Relaxed structures: PbGeAs2

In PbGeAs2, every Ge atom was replaced by Si or Sn. Each began in the structure of PbGeAs2, and the atoms and the lattice relaxed within its symmetry.

PbGeAs2 (R3m), unstable to distortion according to a learned potential, relaxed in PBE+D3(BJ) (VASP):
{"group": "R3m", "cell": {"a": 3.967, "c": 26.239}, "sites": [["As", "3a", 0, 0, 0.0126], ["As", "3a", 0, 0, 0.4793], ["Ge", "3a", 0, 0, 0.3872], ["Pb", "3a", 0, 0, 0.8708]]}
